Relaxed structures from a DFT study of Au on W's site in WS2 (P63/mmc)

They can include metastable forms and reference structures, such as a clean host or a free molecule. Learned potentials proposed many of the starting structures, and made any amorphous part.

A periodic cell (AuS36W17, charge -1), relaxed in r2SCAN+rVV10:
54
Lattice="9.5115 0 0 4.7557 8.2372 0 0 0 12.4942" pbc="T T T"
S 4.758 0.876 1.488
S 7.969 6.399 1.525
S 1.739 0.875 1.575
S 7.767 0.896 1.564
S 3.181 3.678 1.569
S 6.343 3.686 1.566
S 9.476 3.715 1.564
S 4.758 6.429 1.57
S 11.063 6.358 1.561
Au 9.492 1.274 3.122
W 3.294 1.841 3.124
W 6.201 1.859 3.125
W 4.763 4.596 3.123
W 7.912 4.634 3.124
W 11.102 4.556 3.127
W 6.446 7.248 3.122
W 9.5 7.311 3.123
W 12.6 7.258 3.122
S 1.735 0.877 4.668
S 7.769 0.899 4.676
S 3.183 3.677 4.681
S 6.343 3.686 4.682
S 9.478 3.718 4.689
S 4.759 6.43 4.675
S 7.968 6.401 4.722
S 11.065 6.361 4.686
S 4.755 0.873 4.758
S 3.169 1.827 7.814
S 6.339 1.827 7.813
S 9.509 1.826 7.81
S 4.753 4.573 7.81
S 7.925 4.57 7.809
S 11.093 4.57 7.808
S 6.339 7.316 7.813
S 9.511 7.317 7.812
S 12.678 7.316 7.812
W 1.588 0.915 9.371
W 4.759 0.915 9.372
W 7.931 0.915 9.371
W 3.172 3.663 9.371
W 6.345 3.664 9.371
W 9.515 3.662 9.37
W 4.759 6.407 9.371
W 7.93 6.404 9.37
W 11.1 6.402 9.371
S 3.168 1.826 10.93
S 6.34 1.826 10.93
S 9.509 1.826 10.931
S 4.753 4.572 10.931
S 7.925 4.57 10.932
S 11.092 4.569 10.933
S 6.34 7.316 10.929
S 9.511 7.314 10.929
S 12.679 7.316 10.93

A periodic cell (AuS36W17, charge -1, atomic moments summing to 1.7 μB), relaxed in r2SCAN+rVV10:
54
Lattice="9.5115 0 0 4.7557 8.2372 0 0 0 12.4942" pbc="T T T"
S 4.771 0.861 1.462
S 7.961 6.395 1.533
S 11.069 6.41 1.527
S 1.747 0.867 1.556
S 7.792 0.91 1.573
S 3.14 3.653 1.587
S 6.341 3.68 1.571
S 9.507 3.74 1.562
S 4.756 6.407 1.578
Au 9.509 1.294 3.12
W 3.319 1.794 3.122
W 6.184 1.839 3.126
W 4.742 4.571 3.124
W 7.91 4.614 3.126
W 11.067 4.639 3.124
W 6.431 7.241 3.123
W 9.515 7.321 3.124
W 12.598 7.252 3.122
S 1.738 0.871 4.683
S 7.791 0.913 4.672
S 3.139 3.652 4.659
S 6.34 3.681 4.678
S 9.509 3.741 4.69
S 4.756 6.407 4.669
S 7.961 6.396 4.715
S 11.07 6.411 4.719
S 4.763 0.859 4.785
S 3.169 1.826 7.813
S 6.339 1.826 7.814
S 9.509 1.827 7.811
S 4.753 4.572 7.81
S 7.925 4.57 7.809
S 11.092 4.57 7.808
S 6.338 7.315 7.813
S 9.51 7.316 7.813
S 12.679 7.317 7.811
W 1.588 0.915 9.37
W 4.759 0.914 9.372
W 7.931 0.915 9.371
W 3.173 3.662 9.37
W 6.344 3.663 9.371
W 9.515 3.662 9.371
W 4.758 6.405 9.371
W 7.929 6.403 9.371
W 11.1 6.403 9.371
S 3.168 1.826 10.93
S 6.34 1.826 10.93
S 9.51 1.826 10.931
S 4.752 4.572 10.932
S 7.925 4.569 10.932
S 11.093 4.57 10.933
S 6.338 7.315 10.929
S 9.511 7.313 10.929
S 12.679 7.316 10.93

A periodic cell (AuS36W17, charge +1), relaxed in r2SCAN+rVV10:
54
Lattice="9.5115 0 0 4.7557 8.2372 0 0 0 12.4942" pbc="T T T"
S 1.657 0.837 1.549
S 4.765 0.907 1.546
S 9.518 3.886 1.512
S 11.085 6.448 1.512
S 7.936 6.451 1.509
S 7.949 0.832 1.578
S 3.125 3.621 1.588
S 6.364 3.634 1.579
S 4.771 6.339 1.55
W 3.174 1.732 3.123
W 6.31 1.775 3.124
Au 9.149 2.141 3.122
W 4.75 4.533 3.122
W 7.919 4.719 3.122
W 11.105 4.683 3.12
W 6.34 7.231 3.122
W 12.692 7.199 3.121
W 9.513 7.338 3.122
S 1.657 0.831 4.699
S 7.951 0.834 4.669
S 4.765 0.904 4.7
S 3.125 3.622 4.656
S 6.365 3.635 4.667
S 9.517 3.891 4.732
S 4.771 6.34 4.691
S 7.937 6.449 4.734
S 11.088 6.449 4.732
S 3.176 1.823 7.811
S 6.348 1.822 7.811
S 9.519 1.826 7.811
S 4.761 4.566 7.812
S 7.93 4.571 7.814
S 11.105 4.571 7.813
S 6.346 7.316 7.813
S 9.517 7.32 7.814
S 12.69 7.318 7.813
W 1.596 0.914 9.372
W 4.766 0.916 9.371
W 7.939 0.916 9.371
W 3.182 3.657 9.372
W 6.351 3.657 9.371
W 9.522 3.66 9.37
W 4.768 6.402 9.371
W 7.936 6.407 9.371
W 11.108 6.407 9.37
S 3.176 1.823 10.932
S 6.348 1.823 10.932
S 9.519 1.827 10.932
S 4.761 4.566 10.931
S 7.93 4.571 10.928
S 11.104 4.572 10.928
S 6.346 7.316 10.93
S 9.519 7.318 10.928
S 12.69 7.316 10.929

A periodic cell (AuS36W17, charge -3), relaxed in r2SCAN+rVV10:
54
Lattice="9.5115 0 0 4.7557 8.2372 0 0 0 12.4942" pbc="T T T"
S 4.78 0.878 1.453
S 7.962 6.404 1.531
S 11.059 6.414 1.516
S 1.737 0.884 1.569
S 7.789 0.902 1.569
S 3.148 3.658 1.579
S 6.341 3.683 1.569
S 9.504 3.736 1.562
S 4.761 6.399 1.574
Au 9.499 1.225 3.136
W 3.324 1.801 3.122
W 6.183 1.841 3.129
W 4.745 4.577 3.123
W 7.931 4.628 3.115
W 11.076 4.647 3.118
W 6.432 7.229 3.127
W 12.586 7.221 3.125
W 9.508 7.338 3.122
S 1.736 0.877 4.681
S 7.774 0.902 4.688
S 3.142 3.66 4.662
S 6.348 3.689 4.671
S 9.511 3.716 4.664
S 4.759 6.396 4.679
S 7.965 6.397 4.713
S 11.057 6.409 4.728
S 4.766 0.875 4.797
S 3.171 1.83 7.81
S 6.34 1.821 7.806
S 9.512 1.831 7.808
S 4.757 4.574 7.803
S 7.923 4.57 7.805
S 11.091 4.571 7.801
S 6.336 7.312 7.811
S 9.513 7.315 7.805
S 12.676 7.32 7.804
W 1.591 0.914 9.368
W 4.76 0.91 9.371
W 7.93 0.918 9.372
W 3.174 3.669 9.371
W 6.343 3.655 9.371
W 9.514 3.667 9.373
W 4.753 6.407 9.371
W 7.931 6.405 9.372
W 11.097 6.403 9.371
S 3.17 1.83 10.933
S 6.338 1.823 10.94
S 9.514 1.829 10.934
S 4.757 4.575 10.94
S 7.921 4.57 10.937
S 11.092 4.573 10.94
S 6.337 7.317 10.932
S 9.514 7.317 10.939
S 12.676 7.321 10.936

A periodic cell (AuS36W17, charge -3, atomic moments summing to 1.6 μB), relaxed in r2SCAN+rVV10:
54
Lattice="9.5115 0 0 4.7557 8.2372 0 0 0 12.4942" pbc="T T T"
S 1.759 0.873 1.537
S 4.76 0.884 1.49
S 7.75 0.894 1.526
S 7.962 6.396 1.532
S 11.07 6.39 1.542
S 3.167 3.667 1.573
S 6.332 3.684 1.563
S 9.497 3.717 1.551
S 4.76 6.436 1.582
Au 9.496 1.265 3.138
W 3.296 1.819 3.127
W 6.203 1.844 3.121
W 4.749 4.593 3.12
W 7.915 4.619 3.113
W 11.089 4.598 3.117
W 6.445 7.269 3.127
W 9.506 7.316 3.122
W 12.59 7.272 3.127
S 1.775 0.861 4.732
S 7.74 0.881 4.732
S 3.165 3.671 4.67
S 6.338 3.686 4.67
S 9.498 3.694 4.667
S 4.76 6.43 4.669
S 7.964 6.386 4.71
S 11.066 6.378 4.701
S 4.768 0.881 4.757
S 3.168 1.823 7.805
S 6.342 1.822 7.808
S 9.512 1.829 7.81
S 4.754 4.574 7.808
S 7.925 4.571 7.806
S 11.095 4.569 7.803
S 6.34 7.317 7.806
S 9.51 7.321 7.807
S 12.673 7.32 7.802
W 1.591 0.909 9.37
W 4.757 0.919 9.373
W 7.931 0.911 9.371
W 3.171 3.658 9.372
W 6.345 3.659 9.372
W 9.516 3.668 9.372
W 4.755 6.412 9.371
W 7.927 6.405 9.371
W 11.101 6.401 9.371
S 3.165 1.822 10.941
S 6.343 1.822 10.94
S 9.512 1.828 10.933
S 4.754 4.574 10.936
S 7.923 4.57 10.936
S 11.095 4.57 10.938
S 6.341 7.317 10.937
S 9.511 7.317 10.935
S 12.675 7.319 10.937

A periodic cell (AuS36W17, charge -2, atomic moments summing to 0.8 μB), relaxed in r2SCAN+rVV10:
54
Lattice="9.5115 0 0 4.7557 8.2372 0 0 0 12.4942" pbc="T T T"
S 4.769 0.877 1.473
S 7.966 6.399 1.529
S 11.061 6.38 1.541
S 1.743 0.878 1.56
S 7.78 0.9 1.564
S 3.167 3.671 1.571
S 6.343 3.684 1.571
S 9.489 3.716 1.566
S 4.759 6.415 1.572
Au 9.496 1.252 3.123
W 3.307 1.828 3.121
W 6.192 1.848 3.129
W 4.752 4.588 3.123
W 7.92 4.629 3.123
W 11.09 4.594 3.126
W 6.439 7.241 3.123
W 12.593 7.243 3.121
W 9.502 7.321 3.122
S 1.73 0.882 4.672
S 7.775 0.907 4.682
S 3.167 3.671 4.675
S 6.344 3.687 4.677
S 9.495 3.716 4.686
S 4.758 6.417 4.674
S 7.964 6.4 4.717
S 11.063 6.384 4.705
S 4.755 0.872 4.775
S 3.17 1.828 7.812
S 6.34 1.826 7.811
S 9.51 1.828 7.809
S 4.754 4.574 7.807
S 7.926 4.57 7.806
S 11.092 4.57 7.804
S 6.338 7.315 7.812
S 9.511 7.317 7.81
S 12.678 7.317 7.809
W 1.589 0.915 9.37
W 4.76 0.914 9.372
W 7.931 0.916 9.371
W 3.172 3.664 9.371
W 6.345 3.662 9.371
W 9.515 3.664 9.372
W 4.757 6.406 9.372
W 7.93 6.404 9.371
W 11.099 6.402 9.372
S 3.168 1.827 10.932
S 6.34 1.826 10.933
S 9.511 1.827 10.933
S 4.754 4.573 10.936
S 7.924 4.57 10.935
S 11.092 4.57 10.937
S 6.339 7.317 10.931
S 9.511 7.315 10.933
S 12.678 7.317 10.933

A periodic cell (AuS36W17, charge -2, atomic moments summing to 2.4 μB), relaxed in r2SCAN+rVV10:
54
Lattice="9.5115 0 0 4.7557 8.2372 0 0 0 12.4942" pbc="T T T"
S 1.783 0.849 1.508
S 4.766 0.869 1.488
S 7.75 0.893 1.52
S 7.955 6.392 1.54
S 11.079 6.414 1.533
S 3.142 3.65 1.588
S 6.334 3.679 1.57
S 9.513 3.733 1.558
S 4.755 6.427 1.586
Au 9.511 1.33 3.123
W 3.297 1.783 3.125
W 6.201 1.831 3.122
W 4.74 4.579 3.122
W 7.909 4.606 3.122
W 11.071 4.639 3.121
W 6.428 7.275 3.124
W 9.517 7.316 3.124
W 12.6 7.287 3.125
S 1.783 0.847 4.742
S 7.749 0.888 4.73
S 3.141 3.652 4.657
S 6.334 3.679 4.673
S 9.512 3.728 4.683
S 4.756 6.426 4.662
S 7.955 6.39 4.706
S 11.078 6.409 4.713
S 4.77 0.868 4.76
S 3.169 1.823 7.81
S 6.339 1.823 7.81
S 9.51 1.826 7.81
S 4.753 4.572 7.81
S 7.925 4.569 7.808
S 11.093 4.569 7.806
S 6.339 7.316 7.809
S 9.508 7.317 7.81
S 12.677 7.319 7.806
W 1.589 0.912 9.371
W 4.759 0.915 9.373
W 7.93 0.913 9.371
W 3.172 3.659 9.371
W 6.344 3.66 9.371
W 9.515 3.662 9.371
W 4.756 6.408 9.371
W 7.928 6.403 9.371
W 11.1 6.403 9.37
S 3.167 1.822 10.935
S 6.341 1.823 10.935
S 9.51 1.826 10.932
S 4.753 4.571 10.933
S 7.925 4.568 10.933
S 11.095 4.569 10.934
S 6.339 7.316 10.933
S 9.511 7.313 10.931
S 12.677 7.317 10.933

A periodic cell (AuS36W17, atomic moments summing to 0.8 μB), relaxed in r2SCAN+rVV10:
54
Lattice="9.5115 0 0 4.7557 8.2372 0 0 0 12.4942" pbc="T T T"
S 4.766 0.858 1.491
S 7.967 6.381 1.522
S 11.072 6.376 1.549
S 1.76 0.838 1.552
S 7.795 0.912 1.573
S 3.153 3.655 1.58
S 6.325 3.681 1.562
S 9.488 3.723 1.562
S 4.753 6.423 1.575
Au 9.525 1.306 3.118
W 3.293 1.809 3.123
W 6.205 1.856 3.125
W 4.745 4.581 3.124
W 7.883 4.608 3.128
W 11.071 4.586 3.128
W 6.447 7.239 3.122
W 9.511 7.296 3.124
W 12.603 7.272 3.122
S 1.754 0.842 4.689
S 7.799 0.916 4.666
S 3.155 3.653 4.67
S 6.323 3.68 4.689
S 9.489 3.731 4.697
S 4.753 6.424 4.67
S 7.965 6.385 4.727
S 11.074 6.38 4.699
S 4.763 0.856 4.756
S 3.168 1.819 7.815
S 6.339 1.82 7.814
S 9.509 1.819 7.812
S 4.752 4.566 7.812
S 7.924 4.564 7.811
S 11.093 4.563 7.81
S 6.338 7.309 7.814
S 9.51 7.31 7.814
S 12.678 7.31 7.812
W 1.588 0.908 9.371
W 4.759 0.908 9.372
W 7.931 0.909 9.371
W 3.172 3.656 9.37
W 6.344 3.657 9.371
W 9.514 3.655 9.37
W 4.758 6.4 9.371
W 7.93 6.398 9.37
W 11.1 6.397 9.371
S 3.168 1.819 10.928
S 6.339 1.819 10.928
S 9.509 1.819 10.93
S 4.751 4.566 10.93
S 7.924 4.563 10.93
S 11.093 4.562 10.931
S 6.338 7.308 10.928
S 9.511 7.307 10.928
S 12.678 7.309 10.929

A periodic cell (AuS36W17, atomic moments summing to 2.5 μB), relaxed in r2SCAN+rVV10:
54
Lattice="9.5115 0 0 4.7557 8.2372 0 0 0 12.4942" pbc="T T T"
S 1.726 0.86 1.542
S 4.768 0.871 1.506
S 7.809 0.902 1.55
S 7.954 6.402 1.534
S 11.076 6.404 1.534
S 3.149 3.655 1.58
S 6.345 3.671 1.576
S 9.495 3.751 1.551
S 4.755 6.399 1.573
Au 9.505 1.325 3.118
W 3.264 1.803 3.122
W 6.236 1.829 3.126
W 4.744 4.57 3.124
W 7.93 4.622 3.128
W 11.066 4.618 3.125
W 6.412 7.248 3.123
W 9.513 7.31 3.124
W 12.613 7.259 3.122
S 1.718 0.864 4.697
S 4.763 0.87 4.742
S 7.811 0.906 4.693
S 3.148 3.655 4.668
S 6.344 3.671 4.675
S 9.497 3.757 4.706
S 4.754 6.4 4.673
S 7.952 6.406 4.715
S 11.078 6.407 4.714
S 3.169 1.824 7.814
S 6.339 1.825 7.814
S 9.51 1.825 7.812
S 4.753 4.571 7.812
S 7.925 4.57 7.811
S 11.093 4.569 7.81
S 6.338 7.314 7.814
S 9.509 7.315 7.814
S 12.68 7.316 7.812
W 1.588 0.914 9.371
W 4.759 0.914 9.371
W 7.932 0.915 9.37
W 3.173 3.662 9.37
W 6.345 3.662 9.371
W 9.515 3.661 9.37
W 4.759 6.405 9.371
W 7.929 6.403 9.37
W 11.1 6.404 9.37
S 3.168 1.825 10.928
S 6.34 1.825 10.928
S 9.509 1.826 10.929
S 4.753 4.57 10.93
S 7.925 4.569 10.93
S 11.093 4.57 10.93
S 6.339 7.315 10.928
S 9.51 7.314 10.927
S 12.679 7.315 10.928

A periodic cell (AuS36W17, charge +1), relaxed in r2SCAN+rVV10:
54
Lattice="9.5115 0 0 4.7557 8.2372 0 0 0 12.4942" pbc="T T T"
S 4.827 0.875 1.516
S 6.334 3.683 1.532
S 9.53 3.807 1.47
S 7.997 6.414 1.5
S 11.151 6.435 1.526
S 1.787 0.829 1.573
S 7.954 0.984 1.629
S 3.177 3.622 1.57
S 4.8 6.438 1.585
W 3.315 1.776 3.138
W 6.29 1.876 3.126
W 4.77 4.577 3.112
W 7.903 4.602 3.068
W 11.068 4.617 3.069
W 6.506 7.23 3.146
W 9.574 7.298 3.112
W 12.667 7.299 3.132
Au 9.647 1.348 3.245
S 3.158 3.641 4.644
S 9.542 3.688 4.614
S 4.84 0.861 4.738
S 7.862 0.913 4.713
S 6.357 3.695 4.671
S 8.033 6.344 4.717
S 4.792 6.408 4.678
S 11.129 6.377 4.686
S 1.874 0.769 4.786
S 3.17 1.827 7.811
S 6.336 1.83 7.81
S 9.509 1.827 7.804
S 4.748 4.574 7.808
S 7.923 4.571 7.808
S 11.091 4.572 7.805
S 6.338 7.313 7.81
S 9.509 7.318 7.81
S 12.677 7.318 7.806
W 1.586 0.915 9.365
W 4.758 0.915 9.369
W 7.929 0.916 9.365
W 3.169 3.663 9.367
W 6.34 3.664 9.368
W 9.513 3.661 9.366
W 4.754 6.408 9.367
W 7.928 6.405 9.367
W 11.099 6.405 9.367
S 3.166 1.826 10.926
S 6.34 1.827 10.925
S 9.509 1.826 10.925
S 4.747 4.574 10.926
S 7.922 4.572 10.925
S 11.092 4.572 10.926
S 6.336 7.318 10.924
S 9.511 7.315 10.925
S 12.677 7.321 10.926

A periodic cell (AuS36W17, charge +1), relaxed in r2SCAN+rVV10:
54
Lattice="9.5115 0 0 4.7557 8.2372 0 0 0 12.4942" pbc="T T T"
S 1.74 0.759 1.486
S 9.458 3.873 1.479
S 7.938 6.419 1.488
S 4.807 0.893 1.594
S 6.317 3.609 1.629
S 3.155 3.652 1.584
S 4.698 6.41 1.629
S 11.1 6.466 1.591
S 7.956 0.931 1.769
Au 9.917 2.062 2.947
W 3.208 1.762 3.115
W 11.056 4.646 3.108
W 7.81 4.705 3.137
W 6.391 7.153 3.14
W 6.277 1.795 3.243
W 4.727 4.557 3.168
W 9.47 7.3 3.163
W 12.623 7.277 3.244
S 1.565 0.824 4.626
S 9.428 3.7 4.622
S 3.106 3.625 4.673
S 6.318 3.656 4.737
S 4.737 6.381 4.739
S 7.751 0.808 4.846
S 4.683 0.877 4.753
S 7.925 6.406 4.803
S 11.026 6.361 4.752
S 3.162 1.831 7.823
S 6.334 1.832 7.822
S 9.506 1.832 7.824
S 4.746 4.576 7.822
S 7.922 4.575 7.822
S 11.089 4.577 7.822
S 6.334 7.328 7.823
S 9.508 7.327 7.824
S 12.675 7.324 7.822
W 1.583 0.923 9.385
W 4.755 0.924 9.381
W 7.925 0.921 9.381
W 3.168 3.667 9.382
W 6.337 3.666 9.38
W 9.511 3.666 9.384
W 4.751 6.412 9.379
W 7.925 6.413 9.377
W 11.097 6.412 9.381
S 3.167 1.833 10.942
S 6.337 1.832 10.942
S 9.504 1.831 10.945
S 4.748 4.578 10.94
S 7.917 4.579 10.934
S 11.091 4.58 10.941
S 6.332 7.32 10.935
S 9.508 7.324 10.938
S 12.676 7.325 10.942

A periodic cell (AuS36W17, atomic moments summing to 0.8 μB), relaxed in r2SCAN+rVV10:
54
Lattice="9.5115 0 0 4.7557 8.2372 0 0 0 12.4942" pbc="T T T"
S 1.666 0.845 1.481
S 4.745 0.926 1.544
S 4.743 6.388 1.546
S 7.937 6.438 1.514
S 11.051 6.456 1.502
S 7.915 0.849 1.628
S 3.142 3.675 1.569
S 6.36 3.658 1.595
S 9.529 3.8 1.608
W 3.159 1.813 3.081
W 6.26 1.798 3.146
W 4.747 4.579 3.12
W 11.126 4.712 3.137
W 12.632 7.21 3.133
W 6.339 7.279 3.077
W 9.485 7.35 3.121
Au 9.059 2.119 3.236
W 7.91 4.727 3.151
S 1.569 0.909 4.616
S 7.811 0.807 4.739
S 4.682 0.931 4.689
S 3.145 3.651 4.657
S 6.334 3.672 4.686
S 4.766 6.403 4.673
S 7.897 6.495 4.719
S 9.514 3.909 4.759
S 11.048 6.464 4.763
S 3.171 1.82 7.815
S 6.342 1.82 7.816
S 9.516 1.821 7.813
S 4.759 4.564 7.816
S 7.926 4.568 7.818
S 11.102 4.566 7.818
S 6.342 7.313 7.817
S 9.513 7.315 7.819
S 12.687 7.31 7.818
W 1.593 0.909 9.377
W 4.761 0.912 9.376
W 7.935 0.91 9.374
W 3.179 3.653 9.377
W 6.348 3.653 9.377
W 9.519 3.654 9.374
W 4.765 6.398 9.376
W 7.931 6.402 9.377
W 11.104 6.401 9.376
S 3.173 1.821 10.938
S 6.345 1.818 10.937
S 9.514 1.821 10.936
S 4.76 4.563 10.937
S 7.93 4.565 10.934
S 11.099 4.566 10.934
S 6.343 7.311 10.936
S 9.515 7.314 10.934
S 12.687 7.313 10.934

A periodic cell (AuS36W17, atomic moments summing to 0.7 μB), relaxed in r2SCAN+rVV10:
54
Lattice="9.5115 0 0 4.7557 8.2372 0 0 0 12.4942" pbc="T T T"
S 1.801 0.708 1.386
S 9.46 3.922 1.42
S 3.156 3.646 1.54
S 7.956 6.409 1.462
S 4.825 0.9 1.552
S 6.344 3.611 1.594
S 4.714 6.395 1.577
S 11.121 6.467 1.552
S 7.982 0.928 1.715
Au 9.879 2.057 2.848
W 3.194 1.752 3.058
W 4.737 4.55 3.12
W 11.048 4.631 3.064
W 7.848 4.698 3.114
W 6.397 7.172 3.082
W 9.491 7.308 3.114
W 6.303 1.792 3.197
W 12.645 7.277 3.195
S 1.596 0.82 4.589
S 3.108 3.615 4.617
S 4.694 0.888 4.69
S 6.331 3.654 4.691
S 9.441 3.783 4.653
S 4.756 6.377 4.685
S 7.931 6.426 4.742
S 11.045 6.361 4.696
S 7.774 0.808 4.8
S 3.165 1.823 7.775
S 6.337 1.825 7.774
S 9.51 1.825 7.775
S 4.748 4.567 7.774
S 7.922 4.568 7.775
S 11.092 4.569 7.775
S 6.335 7.319 7.776
S 9.51 7.319 7.775
S 12.678 7.316 7.773
W 1.585 0.914 9.338
W 4.758 0.915 9.334
W 7.928 0.914 9.333
W 3.17 3.658 9.335
W 6.339 3.658 9.334
W 9.512 3.659 9.336
W 4.754 6.403 9.332
W 7.927 6.405 9.331
W 11.1 6.405 9.334
S 3.17 1.825 10.895
S 6.34 1.823 10.896
S 9.507 1.825 10.899
S 4.751 4.569 10.895
S 7.918 4.571 10.888
S 11.095 4.572 10.894
S 6.335 7.311 10.889
S 9.51 7.316 10.892
S 12.679 7.317 10.895

A periodic cell (AuS36W17, charge -1), relaxed in r2SCAN+rVV10:
54
Lattice="9.5115 0 0 4.7557 8.2372 0 0 0 12.4942" pbc="T T T"
S 1.581 0.828 1.522
S 4.684 0.926 1.54
S 7.833 0.857 1.533
S 4.693 6.319 1.498
S 7.882 6.407 1.534
S 3.045 3.632 1.605
S 6.351 3.636 1.595
S 9.441 3.855 1.553
S 11.019 6.399 1.55
W 6.262 7.244 3.049
W 3.097 1.763 3.106
W 6.282 1.768 3.084
W 4.695 4.536 3.108
W 12.642 7.262 3.053
W 9.445 7.362 3.107
W 7.918 4.673 3.173
W 10.984 4.652 3.185
Au 9.499 2.233 3.624
S 4.693 6.364 4.636
S 1.582 0.81 4.684
S 7.844 0.847 4.663
S 4.707 0.933 4.672
S 3.099 3.627 4.672
S 6.309 3.626 4.657
S 7.834 6.506 4.684
S 11.083 6.521 4.673
S 9.444 4.178 4.977
S 3.172 1.825 7.845
S 6.343 1.825 7.846
S 9.513 1.828 7.841
S 4.757 4.572 7.847
S 11.105 4.577 7.849
S 6.341 7.319 7.85
S 9.512 7.319 7.848
S 12.686 7.32 7.848
S 7.917 4.577 7.854
W 1.591 0.916 9.407
W 4.761 0.917 9.408
W 7.933 0.917 9.407
W 3.176 3.659 9.408
W 6.344 3.657 9.41
W 9.517 3.665 9.402
W 4.761 6.405 9.41
W 7.929 6.409 9.412
W 11.105 6.409 9.408
S 3.17 1.825 10.97
S 6.344 1.822 10.972
S 9.514 1.832 10.966
S 4.756 4.568 10.97
S 7.928 4.571 10.966
S 11.098 4.572 10.966
S 6.341 7.321 10.971
S 9.516 7.32 10.97
S 12.684 7.321 10.97

A periodic cell (AuS36W17, charge -1), relaxed in r2SCAN+rVV10:
54
Lattice="9.5115 0 0 4.7557 8.2372 0 0 0 12.4942" pbc="T T T"
S 7.774 0.804 1.442
S 1.611 0.757 1.506
S 4.656 0.873 1.51
S 6.323 3.612 1.534
S 9.431 3.773 1.543
S 4.701 6.317 1.483
S 11.011 6.339 1.517
S 7.901 6.367 1.475
S 3.049 3.586 1.584
W 6.265 1.748 3.023
W 6.322 7.177 3.04
W 12.619 7.245 3.006
W 3.115 1.719 3.116
W 4.695 4.511 3.073
W 7.867 4.646 3.115
W 9.45 7.299 3.079
W 10.991 4.598 3.153
Au 9.689 2.067 3.545
S 4.751 0.881 4.643
S 7.889 0.864 4.555
S 6.305 3.588 4.613
S 4.687 6.358 4.596
S 11.084 6.46 4.641
S 1.713 0.693 4.745
S 3.111 3.605 4.652
S 7.872 6.424 4.684
S 9.418 4.058 4.89
S 3.167 1.824 7.804
S 6.337 1.825 7.805
S 9.507 1.826 7.799
S 4.75 4.571 7.804
S 7.913 4.575 7.811
S 11.095 4.575 7.804
S 6.335 7.314 7.811
S 9.505 7.318 7.807
S 12.678 7.32 7.804
W 1.584 0.914 9.365
W 4.755 0.916 9.366
W 7.927 0.915 9.367
W 3.168 3.658 9.364
W 6.338 3.658 9.368
W 9.51 3.662 9.361
W 4.753 6.404 9.367
W 7.924 6.406 9.371
W 11.098 6.407 9.365
S 3.164 1.825 10.927
S 6.338 1.823 10.93
S 9.508 1.829 10.926
S 4.747 4.567 10.927
S 7.922 4.569 10.926
S 11.091 4.571 10.924
S 6.333 7.318 10.929
S 9.51 7.318 10.928
S 12.677 7.318 10.928

A periodic cell (AuS36W17, charge -2, atomic moments summing to 0.8 μB), relaxed in r2SCAN+rVV10:
54
Lattice="9.5115 0 0 4.7557 8.2372 0 0 0 12.4942" pbc="T T T"
S 4.72 0.928 1.505
S 7.75 0.957 1.537
S 6.291 3.731 1.54
S 9.465 3.806 1.468
S 7.917 6.471 1.527
S 11.06 6.453 1.539
S 3.162 3.713 1.555
S 4.736 6.512 1.594
S 1.646 0.973 1.652
W 6.182 1.9 3.112
W 11.077 4.62 3.072
W 4.729 4.65 3.115
W 7.88 4.655 3.066
W 9.48 7.35 3.119
W 12.563 7.331 3.141
W 3.267 1.886 3.153
W 6.425 7.331 3.155
Au 9.46 1.341 3.271
S 9.47 3.655 4.582
S 7.692 0.904 4.74
S 3.143 3.737 4.667
S 6.318 3.736 4.658
S 7.95 6.396 4.703
S 11.029 6.377 4.681
S 4.734 6.476 4.686
S 1.816 0.872 4.822
S 4.748 0.921 4.757
S 3.168 1.836 7.82
S 6.334 1.837 7.822
S 9.505 1.835 7.814
S 4.749 4.582 7.815
S 7.922 4.577 7.815
S 11.089 4.578 7.815
S 6.336 7.322 7.818
S 9.506 7.326 7.819
S 12.673 7.325 7.817
W 1.583 0.922 9.376
W 4.753 0.923 9.383
W 7.926 0.922 9.379
W 3.167 3.67 9.381
W 6.338 3.673 9.379
W 9.509 3.669 9.381
W 4.752 6.415 9.379
W 7.924 6.41 9.379
W 11.095 6.41 9.382
S 3.162 1.833 10.943
S 6.337 1.835 10.943
S 9.506 1.833 10.941
S 4.749 4.584 10.944
S 7.92 4.578 10.945
S 11.089 4.578 10.946
S 6.335 7.326 10.941
S 9.506 7.322 10.943
S 12.675 7.327 10.943

A periodic cell (AuS36W17, charge -2, atomic moments summing to 0.8 μB), relaxed in r2SCAN+rVV10:
54
Lattice="9.5115 0 0 4.7557 8.2372 0 0 0 12.4942" pbc="T T T"
S 4.761 0.916 1.435
S 4.759 6.327 1.425
S 1.63 0.864 1.46
S 7.91 0.878 1.473
S 3.108 3.641 1.544
S 6.412 3.648 1.535
S 9.505 3.831 1.491
S 7.947 6.403 1.474
S 11.079 6.394 1.485
W 3.207 1.764 3.033
W 6.306 1.776 3.024
W 4.755 4.548 3.04
W 6.322 7.262 2.972
W 12.705 7.262 2.982
W 9.507 7.374 3.035
W 11.05 4.65 3.127
W 7.974 4.669 3.113
Au 9.534 2.265 3.646
S 1.651 0.83 4.59
S 4.77 0.924 4.633
S 7.893 0.856 4.589
S 3.167 3.629 4.601
S 6.361 3.637 4.587
S 4.758 6.38 4.563
S 7.893 6.519 4.605
S 11.145 6.532 4.599
S 9.503 4.226 4.946
S 3.168 1.82 7.797
S 6.336 1.819 7.797
S 9.508 1.822 7.793
S 4.753 4.567 7.8
S 7.915 4.572 7.802
S 11.098 4.572 7.798
S 6.335 7.315 7.8
S 9.506 7.315 7.8
S 12.68 7.316 7.798
W 1.587 0.912 9.358
W 4.757 0.913 9.362
W 7.928 0.912 9.358
W 3.173 3.655 9.359
W 6.341 3.652 9.36
W 9.513 3.66 9.353
W 4.756 6.402 9.361
W 7.924 6.406 9.362
W 11.101 6.405 9.359
S 3.163 1.82 10.925
S 6.342 1.816 10.927
S 9.508 1.825 10.918
S 4.752 4.563 10.922
S 7.925 4.565 10.918
S 11.091 4.567 10.918
S 6.335 7.317 10.924
S 9.51 7.313 10.922
S 12.678 7.318 10.924
